Orthorhombic IrGaGe2 from first principles

The starting structure is a calculated one from the Alexandria database (agm003620616).

Method
Structure relaxed by r2SCAN in our DFT code. Relaxed separately: PBEsol (our DFT code) and the machine-learned potential MACE-MPA-0.

Computing times, on virtual CPUs of a shared AMD EPYC server
Method | k-points | One run
r2SCAN (our DFT code) | 10×10×5 | 86 s on 1 CPU
r2SCAN (VASP) | 10×10×5 | not given
PBEsol (our DFT code) | 10×10×5 | 49 s on 1 CPU
r2SCAN+SOC (our DFT code) | 10×10×5 | 86 s on 2 CPUs
HSE06 (our DFT code) | 10×10×5 | 47 s on 12 CPUs
HSEsol (our DFT code) | 10×10×5 | 55 s on 12 CPUs
MACE-MPA-0 | n/a | under 1 s on 1 CPU
One run is the wall time to compute the 8-atom cell from scratch, at fixed geometry with those k-points, plus any analysis of its bands, orbitals and charges, which differs between methods.

The density of states is a broadened average over interpolated bands, and can be 20% or more from the value at the Fermi level itself.

Structure
data_IrGaGe2
_symmetry_space_group_name_H-M 'Cmcm'
_symmetry_Int_Tables_number 63
_cell_length_a 3.922
_cell_length_b 8.567
_cell_length_c 7.866
_cell_angle_alpha 90
_cell_angle_beta 90
_cell_angle_gamma 90
loop_
_atom_site_label
_atom_site_fract_x
_atom_site_fract_y
_atom_site_fract_z
Ga1 0 0.0852 0.25
Ge1 0 0.3606 0.0446
Ir1 0 0.2084 0.75

Properties
Property | Method and value
Formation energy (eV/atom) | r2SCAN gives −0.189, PBEsol gives −0.257, MACE-MPA-0 gives −0.238
Volume per atom (Å³) | r2SCAN gives 16.52, PBEsol gives 16.35, MACE-MPA-0 gives 16.76
Bulk modulus (GPa) | PBEsol gives 141, MACE-MPA-0 gives 125
Density of states at E_F (states/eV per atom) | r2SCAN gives 0.19, PBEsol gives 0.22
Shear modulus (GPa) | PBEsol gives 64, MACE-MPA-0 gives 48
Debye temperature from elasticity (K) | PBEsol gives 326, MACE-MPA-0 gives 284
Highest phonon at Γ (cm⁻¹) | PBEsol gives 271, MACE-MPA-0 gives 219

It has no band gap in r2SCAN. It has none in HSE06 or HSEsol either.

Stability
At 0 K, PBEsol finds no imaginary vibration at the zone centre.